Relaxed structures: Ga3AlAs4

The amount of Si in Ga3AlAs4 was varied, by putting it in place of one Ga atom (site 1 of 2) in cells of 32 and 16 atoms. In each cell the atoms and the lattice relaxed.

Ga3AlAs4 (P-4m2), relaxed in MS-PBEl (VASP):
{"group": "P-4m2", "cell": {"a": 4.041, "c": 11.343}, "sites": [["Al", "1b", 0.5, 0.5, 0], ["As", "2g", 0, 0.5, 0.1247], ["As", "2g", 0, 0.5, 0.6249], ["Ga", "1c", 0.5, 0.5, 0.5], ["Ga", "2e", 0, 0, 0.2502]]}

Si substituting for Ga (site 1 of 2) in Ga3AlAs4 (P-4m2), 8.33% Si, relaxed in r2SCAN (VASP):
32
Lattice="0 8.0682 0 -8.0567 0 0 4.0283 4.0341 11.2395" pbc="T T T"
As -4.028 2.029 1.422
As 0 2.046 1.362
As -4.028 6.039 1.422
As 0 6.023 1.362
Ga 0 4.034 2.81
Ga -4.028 8.068 2.815
Ga 0 8.068 2.754
Ga -4.028 4.034 2.863
As -6.058 8.068 4.197
As -1.998 8.068 4.197
As -6.069 4.034 4.251
As -1.987 4.034 4.251
Ga -2.012 6.077 5.627
Ga 2.012 6.077 5.627
Ga -2.012 10.06 5.627
Ga 2.012 10.06 5.627
As -4.028 6.052 7.021
As -4.028 10.085 7.021
As 0 6.083 7.075
As 0 10.053 7.075
Ga -4.028 4.034 8.429
Ga 0 4.034 8.448
Ga -4.028 8.068 8.41
Si 0 8.068 8.42
As -2.015 4.034 9.846
As 2.015 4.034 9.846
As -1.973 8.068 9.792
As 1.973 8.068 9.792
Al -1.989 6.052 11.231
Al 1.989 6.052 11.231
Al -1.989 10.085 11.231
Al 1.989 10.085 11.231

Si substituting for Ga (site 1 of 2) in Ga3AlAs4 (P-4m2), 8.33% Si, relaxed in PBEsol (VASP):
32
Lattice="0 8.0626 0 -8.054 0 0 4.027 4.0313 11.2382" pbc="T T T"
As -4.027 2.03 1.433
As 0 2.045 1.366
As -4.027 6.033 1.433
As 0 6.017 1.366
Ga 0 4.031 2.811
Ga -4.027 8.063 2.819
Ga 0 8.063 2.753
Ga -4.027 4.031 2.872
As -6.058 8.063 4.195
As -1.996 8.063 4.195
As -6.07 4.031 4.253
As -1.984 4.031 4.253
Ga -2.011 6.073 5.624
Ga 2.011 6.073 5.624
Ga -2.011 10.052 5.624
Ga 2.011 10.052 5.624
As -4.027 6.045 7.016
As -4.027 10.081 7.016
As 0 6.075 7.068
As 0 10.05 7.068
Ga -4.027 4.031 8.426
Ga -4.027 8.063 8.397
Si 0 8.063 8.416
Ga 0 4.031 8.454
As -2.016 4.031 9.842
As 2.016 4.031 9.842
As -1.976 8.063 9.787
As 1.976 8.063 9.787
Al -1.985 6.048 11.232
Al 1.985 6.048 11.232
Al -1.985 10.077 11.232
Al 1.985 10.077 11.232

Si substituting for Ga (site 1 of 2) in Ga3AlAs4 (P-4m2), 8.33% Si, relaxed in MS-PBEl (VASP):
32
Lattice="0 8.1208 0 -8.1135 0 0 4.0568 4.0604 11.3232" pbc="T T T"
As -4.057 2.035 1.439
As 0 2.054 1.364
As -4.057 6.086 1.439
As 0 6.067 1.364
Ga 0 4.06 2.803
Ga 0 8.121 2.784
Ga -4.057 4.06 2.874
Ga -4.057 8.121 2.86
As -6.102 8.121 4.235
As -2.011 8.121 4.235
As -6.118 4.06 4.269
As -1.996 4.06 4.269
Ga -2.029 6.11 5.666
Ga 2.029 6.11 5.666
Ga -2.029 10.131 5.666
Ga 2.029 10.131 5.666
As -4.057 6.077 7.077
As 0 6.126 7.128
As 0 10.116 7.128
As -4.057 10.164 7.077
Ga -4.057 8.121 8.45
Ga -4.057 4.06 8.524
Ga 0 4.06 8.526
Si 0 8.121 8.478
As -2.024 4.06 9.928
As 2.024 4.06 9.928
As -1.981 8.121 9.857
As 1.981 8.121 9.857
Al -1.997 6.094 11.315
Al 1.997 6.094 11.315
Al -1.997 10.148 11.315
Al 1.997 10.148 11.315

Si substituting for Ga (site 1 of 2) in Ga3AlAs4 (P-4m2), 16.7% Si, relaxed in r2SCAN (VASP):
16
Lattice="-4.031 4.0604 0 -4.031 -4.0604 0 4.031 0 11.1313" pbc="T T T"
As -4.031 -2.055 1.371
As -4.031 2.055 1.371
Ga -4.031 0 2.751
Ga 0 0 2.809
As -6.024 0 4.195
As -2.038 0 4.195
Ga -2.015 -2.03 5.584
Ga -2.015 2.03 5.584
As 0 -1.998 7.012
As 0 1.998 7.012
Ga -4.031 0 8.344
Si 0 0 8.337
As -1.974 0 9.703
As 1.974 0 9.703
Al -2.015 -2.03 11.105
Al -2.015 2.03 11.105

Si substituting for Ga (site 1 of 2) in Ga3AlAs4 (P-4m2), 16.7% Si, relaxed in PBEsol (VASP):
16
Lattice="-4.0249 4.0565 0 -4.0249 -4.0565 0 4.0249 0 11.139" pbc="T T T"
As -4.025 -2.057 1.382
As -4.025 2.057 1.382
Ga -4.025 0 2.75
Ga 0 0 2.821
As -6.011 0 4.198
As -2.039 0 4.198
Ga -2.012 -2.028 5.584
Ga -2.012 2.028 5.584
As 0 -1.998 7.011
As 0 1.998 7.011
Ga -4.025 0 8.346
Si 0 0 8.337
As -1.971 0 9.708
As 1.971 0 9.708
Al -2.012 -2.028 11.116
Al -2.012 2.028 11.116
